Hf3TiN2 (Amm2)

This crystal was built from Hf3ZrN2 (Amm2; itself made from Hf2N by substitution) by replacing Zr by Ti.

VASP relaxed the cell in PBEsol, with PBE PAW potentials (N, Ti_sv, Hf_pv), a 520 eV cutoff, Gaussian smearing of 0.1 eV. A copy was also relaxed with the machine-learned potential MACE-MPA-0.

Computing times, on virtual CPUs of a shared server
Method | k-points | One run
PBEsol (VASP) | 12×7×7 | 4.1 min on 1 CPU
TPSS (VASP) | 12×7×7 | 3 min on 4 CPUs
MACE-MPA-0 | n/a | under 1 s on 1 CPU
One run is the wall time to compute the 6-atom cell from scratch, at fixed geometry with those k-points, plus any analysis of its bands, orbitals and charges, which differs between methods.

The density of states is a broadened average over interpolated bands, and can be 20% or more from the value at the Fermi level itself.

The crystal is orthorhombic (Amm2). Its primitive cell in extended XYZ format, in Å:
6
Lattice="0 3.1722 0 3.6095 0 3.7424 3.6095 0 -3.7424" pbc="T T T"
N 0.084 0 0
N 3.552 1.586 0
Ti 1.451 1.586 0
Hf 3.601 0 -1.545
Hf 3.601 0 1.545
Hf 5.757 1.586 0

Property | Method and value
Formation energy (eV/atom) | PBEsol gives −1.406, MACE-MPA-0 gives −1.288
Volume per atom (Å³) | PBEsol gives 14.28, MACE-MPA-0 gives 14.77
Bulk modulus (GPa) | MACE-MPA-0 gives 210
Density of states at E_F (states/eV per atom) | PBEsol gives 0.44

It has no band gap in PBEsol, and the states at the Fermi level are mainly Hf d and Ti d.

At 0 K, MACE-MPA-0 finds no imaginary vibration in a supercell of 48 atoms.